Relaxed structures: NbW

Hydrostatic pressure was applied to NbW. The atoms and the lattice relaxed at each pressure.

NbW (Cmmm), at 3 GPa, relaxed in PBE (VASP):
{"group": "Cmmm", "cell": {"a": 3.216, "b": 4.536, "c": 4.585}, "sites": [["Nb", "2a", 0, 0, 0], ["W", "2c", 0, 0.5, 0.5]]}

NbW (Cmmm), at 6 GPa, relaxed in PBE (VASP):
{"group": "Cmmm", "cell": {"a": 3.203, "b": 4.518, "c": 4.567}, "sites": [["Nb", "2a", 0, 0, 0], ["W", "2c", 0, 0.5, 0.5]]}

NbW (Cmmm), at 9 GPa, relaxed in PBE (VASP):
{"group": "Cmmm", "cell": {"a": 3.191, "b": 4.501, "c": 4.549}, "sites": [["Nb", "2a", 0, 0, 0], ["W", "2c", 0, 0.5, 0.5]]}

NbW (Cmmm), at 12 GPa, relaxed in PBE (VASP):
{"group": "Cmmm", "cell": {"a": 3.18, "b": 4.485, "c": 4.532}, "sites": [["Nb", "2a", 0, 0, 0], ["W", "2c", 0, 0.5, 0.5]]}
